Relaxed structures: Nb3S4

The amount of Br in Nb3S4 was varied, by putting it in place of one S atom (6-fold site) in cells of 42, 28 and 14 atoms. In each cell the atoms and the lattice relaxed.

Nb3S4 (P63/m), relaxed in AM05 (VASP):
{"group": "P6_3/m", "cell": {"a": 9.577, "c": 3.344}, "sites": [["Nb", "6h", 0.1156, 0.4865, 0.75], ["S", "2c", "1/3", "2/3", 0.25], ["S", "6h", 0.0584, 0.712, 0.75]]}

Nb3S4 (P63/m), relaxed in r2SCAN+rVV10+SOC (our DFT code):
{"group": "P6_3/m", "cell": {"a": 9.593, "c": 3.383}, "sites": [["Nb", "6h", 0.1126, 0.4854, 0.75], ["S", "2c", "1/3", "2/3", 0.25], ["S", "6h", 0.0575, 0.7128, 0.75]]}

Br substituting for S (6-fold site) in Nb3S4 (P63/m), 4.17% Br, relaxed in r2SCAN (our DFT code):
{"group": "P-6", "cell": {"a": 9.716, "c": 10.17}, "sites": [["Br", "1e", "2/3", "1/3", 0], ["Nb", "3j", 0.1099, 0.4865, 0], ["Nb", "3k", 0.4828, 0.3721, 0.5], ["Nb", "6l", 0.1113, 0.4879, 0.3354], ["Nb", "6l", 0.4755, 0.3738, 0.1746], ["S", "1d", "1/3", "2/3", 0.5], ["S", "2h", "1/3", "2/3", 0.1668], ["S", "2i", "2/3", "1/3", 0.3311], ["S", "3j", 0.0607, 0.7144, 0], ["S", "3k", 0.3508, 0.0599, 0.5], ["S", "6l", 0.0634, 0.7173, 0.337], ["S", "6l", 0.3519, 0.0591, 0.1684]]}

Br substituting for S (6-fold site) in Nb3S4 (P63/m), 4.17% Br, relaxed in PBEsol (our DFT code):
{"group": "P-6", "cell": {"a": 9.588, "c": 10.043}, "sites": [["Br", "1e", "2/3", "1/3", 0], ["Nb", "3j", 0.1133, 0.4874, 0], ["Nb", "3k", 0.4842, 0.369, 0.5], ["Nb", "6l", 0.1154, 0.4888, 0.3346], ["Nb", "6l", 0.477, 0.3706, 0.1732], ["S", "1d", "1/3", "2/3", 0.5], ["S", "2h", "1/3", "2/3", 0.1663], ["S", "2i", "2/3", "1/3", 0.3317], ["S", "3j", 0.0614, 0.7157, 0], ["S", "3k", 0.3499, 0.0592, 0.5], ["S", "6l", 0.0628, 0.7169, 0.3368], ["S", "6l", 0.3511, 0.0593, 0.1684]]}

Br substituting for S (6-fold site) in Nb3S4 (P63/m), 4.17% Br, relaxed in r2SCAN+rVV10+SOC (our DFT code):
{"group": "P-6", "cell": {"a": 9.663, "c": 10.151}, "sites": [["Br", "1e", "2/3", "1/3", 0], ["Nb", "3j", 0.1103, 0.4866, 0], ["Nb", "3k", 0.483, 0.3716, 0.5], ["Nb", "6l", 0.1119, 0.488, 0.3352], ["Nb", "6l", 0.4757, 0.3732, 0.1742], ["S", "1d", "1/3", "2/3", 0.5], ["S", "2h", "1/3", "2/3", 0.1667], ["S", "2i", "2/3", "1/3", 0.3313], ["S", "3j", 0.0605, 0.7159, 0], ["S", "3k", 0.3491, 0.0594, 0.5], ["S", "6l", 0.0629, 0.7184, 0.3369], ["S", "6l", 0.3502, 0.0589, 0.1683]]}

Br substituting for S (6-fold site) in Nb3S4 (P63/m), 4.17% Br, relaxed in HSE06 (our DFT code):
{"group": "P-6", "cell": {"a": 9.663, "c": 10.084}, "sites": [["Br", "1e", "2/3", "1/3", 0], ["Nb", "3j", 0.1092, 0.4862, 0], ["Nb", "3k", 0.483, 0.3728, 0.5], ["Nb", "6l", 0.1109, 0.4878, 0.3358], ["Nb", "6l", 0.4756, 0.3744, 0.1747], ["S", "1d", "1/3", "2/3", 0.5], ["S", "2h", "1/3", "2/3", 0.167], ["S", "2i", "2/3", "1/3", 0.3307], ["S", "3j", 0.0611, 0.7147, 0], ["S", "3k", 0.3507, 0.0605, 0.5], ["S", "6l", 0.0639, 0.7176, 0.3373], ["S", "6l", 0.3517, 0.0594, 0.1686]]}

Br substituting for S (6-fold site) in Nb3S4 (P63/m), 6.25% Br, relaxed in r2SCAN (our DFT code):
{"group": "P-6", "cell": {"a": 9.743, "c": 6.803}, "sites": [["Br", "1e", "2/3", "1/3", 0], ["Nb", "3j", 0.1099, 0.4872, 0], ["Nb", "3k", 0.1123, 0.4915, 0.5], ["Nb", "6l", 0.474, 0.372, 0.267], ["S", "1f", "2/3", "1/3", 0.5], ["S", "2h", "1/3", "2/3", 0.2464], ["S", "3j", 0.0576, 0.7121, 0], ["S", "3k", 0.0696, 0.7243, 0.5], ["S", "6l", 0.3544, 0.0589, 0.2528]]}

Br substituting for S (6-fold site) in Nb3S4 (P63/m), 6.25% Br, relaxed in PBEsol (our DFT code):
{"group": "P-6", "cell": {"a": 9.608, "c": 6.721}, "sites": [["Br", "1f", "2/3", "1/3", 0.5], ["Nb", "3j", 0.1156, 0.6239, 0], ["Nb", "3k", 0.1134, 0.6256, 0.5], ["Nb", "6l", 0.4753, 0.106, 0.2343], ["S", "1e", "2/3", "1/3", 0], ["S", "2h", "1/3", "2/3", 0.2529], ["S", "3j", 0.0686, 0.3445, 0], ["S", "3k", 0.0579, 0.3448, 0.5], ["S", "6l", 0.3529, 0.2941, 0.2471]]}

Br substituting for S (6-fold site) in Nb3S4 (P63/m), 6.25% Br, relaxed in r2SCAN+rVV10+SOC (our DFT code):
{"group": "P-6", "cell": {"a": 9.689, "c": 6.788}, "sites": [["Br", "1d", "1/3", "2/3", 0.5], ["Nb", "3j", 0.4914, 0.1127, 0], ["Nb", "3k", 0.4871, 0.1102, 0.5], ["Nb", "6l", 0.1028, 0.6285, 0.2337], ["S", "1c", "1/3", "2/3", 0], ["S", "2i", "2/3", "1/3", 0.2534], ["S", "3j", 0.3435, 0.2747, 0], ["S", "3k", 0.3439, 0.2863, 0.5], ["S", "6l", 0.0588, 0.3526, 0.2473]]}

Br substituting for S (6-fold site) in Nb3S4 (P63/m), 6.25% Br, relaxed in HSE06 (our DFT code):
{"group": "P-6", "cell": {"a": 9.683, "c": 6.744}, "sites": [["Br", "1f", "2/3", "1/3", 0.5], ["Nb", "3j", 0.1121, 0.6211, 0], ["Nb", "3k", 0.1083, 0.6214, 0.5], ["Nb", "6l", 0.4746, 0.1021, 0.2358], ["S", "1e", "2/3", "1/3", 0], ["S", "2h", "1/3", "2/3", 0.2535], ["S", "3j", 0.0691, 0.3458, 0], ["S", "3k", 0.0597, 0.3456, 0.5], ["S", "6l", 0.3541, 0.2943, 0.2472]]}

Br substituting for S (6-fold site) in Nb3S4 (P63/m), 12.5% Br, relaxed in r2SCAN (our DFT code):
{"group": "P-6", "cell": {"a": 9.882, "c": 3.387}, "sites": [["Br", "1e", "2/3", "1/3", 0], ["Nb", "3j", 0.109, 0.6163, 0], ["Nb", "3k", 0.4635, 0.0915, 0.5], ["S", "1d", "1/3", "2/3", 0.5], ["S", "3j", 0.0722, 0.3468, 0], ["S", "3k", 0.3628, 0.3017, 0.5]]}

Br substituting for S (6-fold site) in Nb3S4 (P63/m), 12.5% Br, relaxed in PBEsol (our DFT code):
{"group": "P-6", "cell": {"a": 9.726, "c": 3.349}, "sites": [["Br", "1e", "2/3", "1/3", 0], ["Nb", "3j", 0.1123, 0.6193, 0], ["Nb", "3k", 0.4642, 0.0954, 0.5], ["S", "1d", "1/3", "2/3", 0.5], ["S", "3j", 0.0717, 0.3455, 0], ["S", "3k", 0.3612, 0.3002, 0.5]]}

Br substituting for S (6-fold site) in Nb3S4 (P63/m), 12.5% Br, relaxed in AM05 (VASP):
{"group": "P-6", "cell": {"a": 9.771, "c": 3.354}, "sites": [["Br", "1e", "2/3", "1/3", 0], ["Nb", "3j", 0.1123, 0.6189, 0], ["Nb", "3k", 0.4642, 0.095, 0.5], ["S", "1d", "1/3", "2/3", 0.5], ["S", "3j", 0.072, 0.3459, 0], ["S", "3k", 0.3619, 0.3008, 0.5]]}

Br substituting for S (6-fold site) in Nb3S4 (P63/m), 12.5% Br, relaxed in r2SCAN+rVV10+SOC (our DFT code):
{"group": "P-6", "cell": {"a": 9.823, "c": 3.379}, "sites": [["Br", "1c", "1/3", "2/3", 0], ["Nb", "3j", 0.4927, 0.1094, 0], ["Nb", "3k", 0.0925, 0.6288, 0.5], ["S", "1f", "2/3", "1/3", 0.5], ["S", "3j", 0.3449, 0.2732, 0], ["S", "3k", 0.061, 0.3612, 0.5]]}

Br substituting for S (6-fold site) in Nb3S4 (P63/m), 12.5% Br, relaxed in HSE06 (our DFT code):
{"group": "P-6", "cell": {"a": 9.832, "c": 3.357}, "sites": [["Br", "1c", "1/3", "2/3", 0], ["Nb", "3j", 0.4929, 0.1088, 0], ["Nb", "3k", 0.0919, 0.6279, 0.5], ["S", "1f", "2/3", "1/3", 0.5], ["S", "3j", 0.3476, 0.2747, 0], ["S", "3k", 0.0615, 0.3632, 0.5]]}
